Relaxed structures: In2Al3As5

In In2Al3As5, one As atom in 15 (site 2 of 3) was replaced by S, Se or Sn. All runs used one cell of 30 atoms, in which the atoms and the lattice relaxed.

In2Al3As5 (Cm), relaxed in PBEsol (VASP):
{"group": "Cm", "cell": {"a": 7.147, "b": 20.628, "c": 4.125, "beta": 125.24}, "sites": [["Al", "2a", 0.4979, 0.5, 0.9978], ["Al", "4b", 0.0009, 0.2008, 0.0008], ["As", "2a", 0.2658, 0.5, 0.2658], ["As", "4b", 0.2261, 0.1001, 0.2261], ["As", "4b", 0.2657, 0.2937, 0.2657], ["In", "4b", 0.0004, 0.3972, 0.0005]]}

In2Al3As5 (Cm), relaxed in rev-vdW-DF2 (CP2K):
{"group": "Cm", "cell": {"a": 7.236, "b": 20.867, "c": 4.169, "beta": 125.17}, "sites": [["Al", "2a", 0.4976, 0.5, 0.9974], ["Al", "4b", 0.0012, 0.2008, 0.0011], ["As", "2a", 0.267, 0.5, 0.267], ["As", "4b", 0.2238, 0.1001, 0.2238], ["As", "4b", 0.2672, 0.2931, 0.2671], ["In", "4b", 0.0005, 0.3969, 0.0007]]}

S substituting for As (site 2 of 3) in In2Al3As5 (Cm), 1 in 15, relaxed in PBEsol (VASP):
30
Lattice="-4.1045 0 -5.8399 -8.2029 0 5.8356 -2.0522 10.3645 -2.9199" pbc="T T T"
As -6.184 8.322 -7.452
In -8.219 8.223 -5.814
In -4.117 8.177 -5.841
As -4.132 2.043 -4.532
As -8.215 6.082 -4.281
As -4.097 6.062 -4.269
In -6.166 2.142 -2.894
In -2.065 2.187 -2.921
Al -10.269 6.209 -2.9
Al -6.161 6.196 -2.91
As -10.258 8.308 -1.602
As -6.131 8.299 -1.632
As -10.277 0 -1.393
As -6.129 0 -1.373
As -10.252 4.27 -1.381
As -6.163 4.283 -1.361
S -2.046 0 -1.349
As -2.045 4.302 -1.349
Al -8.212 0 -0.02
Al -4.059 0 -0.026
Al -0.03 0 -0.034
Al -12.289 4.145 0.013
Al -8.217 4.155 0.02
Al -4.108 4.168 0.01
In -8.187 8.235 -0.011
As -8.206 2.057 1.318
As -4.078 2.066 1.288
As -8.2 6.095 1.539
In -6.135 2.129 2.909
Al -10.237 6.22 2.933

S substituting for As (site 2 of 3) in In2Al3As5 (Cm), 1 in 15, relaxed in rev-vdW-DF2 (CP2K):
30
Lattice="-4.1452 0 -5.9128 -8.2979 0 5.918 -2.0726 10.5197 -2.9564" pbc="T T T"
As -6.239 8.448 -7.558
In -8.299 8.341 -5.889
In -4.149 8.307 -5.895
As -4.167 2.072 -4.602
As -4.137 6.135 -4.31
As -8.302 6.162 -4.326
In -6.226 2.179 -2.933
In -2.077 2.213 -2.938
Al -10.38 6.301 -2.933
Al -6.224 6.286 -2.941
As -6.199 8.42 -1.662
As -10.374 8.432 -1.64
As -10.398 0 -1.403
As -6.196 0 -1.387
As -10.368 4.348 -1.387
As -6.229 4.358 -1.369
As -2.064 4.385 -1.354
S -2.072 0 -1.336
Al -8.304 0 -0.021
Al -4.107 0 -0.017
Al -0.032 0 -0.026
Al -12.424 4.205 0.03
Al -8.307 4.219 0.024
Al -4.151 4.234 0.016
In -8.284 8.352 -0.009
As -8.302 2.088 1.317
As -4.127 2.1 1.294
As -8.296 6.172 1.57
In -6.212 2.168 2.947
Al -10.351 6.315 2.986

Se substituting for As (site 2 of 3) in In2Al3As5 (Cm), 1 in 15, relaxed in PBEsol (VASP):
30
Lattice="-4.1167 0 -5.8545 -8.2303 0 5.8523 -2.0583 10.3911 -2.9272" pbc="T T T"
As -6.203 8.326 -7.468
In -8.244 8.243 -5.828
As -4.145 2.065 -4.541
As -8.238 6.094 -4.298
As -4.113 6.061 -4.275
In -6.185 2.149 -2.901
Al -10.293 6.221 -2.913
Al -6.184 6.213 -2.92
As -10.276 8.32 -1.616
As -6.163 8.307 -1.617
As -10.286 0 -1.404
As -6.173 0 -1.381
Se -2.054 0 -1.383
As -10.285 4.292 -1.374
As -6.18 4.297 -1.37
As -2.055 4.33 -1.348
Al -12.293 0 0.011
Al -8.24 0 -0.014
Al -4.156 0 0.028
Al -12.333 4.158 0.009
Al -8.235 4.17 0.014
Al -4.125 4.178 0.007
In -12.35 8.132 -0.044
In -8.221 8.24 0.004
As -8.218 2.071 1.312
As -4.104 2.084 1.31
As -8.227 6.099 1.553
In -6.163 2.151 2.931
In -10.292 2.259 2.883
Al -10.275 6.233 2.936

Se substituting for As (site 2 of 3) in In2Al3As5 (Cm), 1 in 15, relaxed in rev-vdW-DF2 (CP2K):
30
Lattice="-4.1706 0 -5.9398 -8.3166 0 5.9225 -2.0853 10.5511 -2.9699" pbc="T T T"
As -6.286 8.456 -7.595
In -8.351 8.364 -5.915
As -4.2 2.095 -4.625
As -8.333 6.173 -4.358
As -4.163 6.141 -4.333
Al -10.413 6.316 -2.963
Al -6.257 6.308 -2.962
In -6.266 2.187 -2.945
As -10.395 8.449 -1.671
As -6.235 8.435 -1.664
As -10.399 0 -1.433
As -6.24 0 -1.404
Se -2.077 0 -1.392
As -10.401 4.374 -1.399
As -6.247 4.378 -1.388
As -2.078 4.41 -1.363
In -12.492 8.261 -0.055
Al -12.427 0 -0.003
Al -8.333 0 -0.028
Al -4.206 0 0.027
Al -12.474 4.221 -0.004
Al -8.328 4.235 0.007
Al -4.172 4.243 0.008
In -8.321 8.359 -0.004
As -8.309 2.102 1.299
As -4.15 2.116 1.306
As -8.315 6.177 1.571
In -10.407 2.29 2.915
In -6.236 2.192 2.966
Al -10.388 6.33 2.966

Sn substituting for As (site 2 of 3) in In2Al3As5 (Cm), 1 in 15, relaxed in PBEsol (VASP):
30
Lattice="-4.1333 0 -5.8521 -8.3058 0 5.8799 -2.0666 10.3843 -2.926" pbc="T T T"
As -6.193 8.301 -7.454
Al -4.135 4.157 -5.851
In -8.279 8.254 -5.85
As -4.127 2.083 -4.528
As -4.138 6.05 -4.289
As -8.279 6.099 -4.309
In -6.212 2.13 -2.924
Al -10.344 6.205 -2.926
Al -6.215 6.214 -2.927
Al -2.068 6.227 -2.925
As -10.356 8.283 -1.615
As -6.25 8.279 -1.566
As -10.32 0 -1.392
As -6.261 0 -1.373
As -6.212 4.285 -1.383
As -2.071 4.334 -1.363
Sn -2.09 0 -1.342
As -10.369 4.304 -1.341
Al -8.298 0 0.011
Al -8.278 4.179 0
Al -4.148 4.17 -0.001
In -12.404 8.166 0.026
In -8.317 8.213 0.036
Al -12.279 0 0.076
Al -4.282 0 0.084
As -8.289 2.101 1.311
As -4.184 2.105 1.36
As -8.303 6.08 1.585
In -10.338 2.219 2.952
In -6.25 2.171 2.962

Sn substituting for As (site 2 of 3) in In2Al3As5 (Cm), 1 in 15, relaxed in rev-vdW-DF2 (CP2K):
30
Lattice="-4.1823 0 -5.931 -8.4018 0 5.9573 -2.0912 10.5118 -2.9655" pbc="T T T"
As -6.263 8.403 -7.569
Al -4.183 4.209 -5.926
In -8.376 8.348 -5.931
As -4.171 2.108 -4.603
As -8.377 6.161 -4.359
As -4.185 6.109 -4.336
In -6.285 2.164 -2.966
Al -10.467 6.282 -2.965
Al -6.289 6.288 -2.965
Al -2.092 6.302 -2.961
As -10.479 8.387 -1.652
As -6.325 8.382 -1.603
As -10.437 0 -1.405
As -6.336 0 -1.387
Sn -2.114 0 -1.352
As -10.491 4.37 -1.354
As -6.286 4.351 -1.393
As -2.094 4.403 -1.37
Al -8.394 0 0.005
Al -8.376 4.23 0.001
Al -4.198 4.224 0
In -12.548 8.26 0.031
In -8.415 8.309 0.034
Al -12.417 0 0.074
Al -4.335 0 0.078
As -8.388 2.125 1.314
As -4.234 2.13 1.362
As -8.4 6.141 1.612
In -6.324 2.203 2.999
In -10.457 2.252 2.997
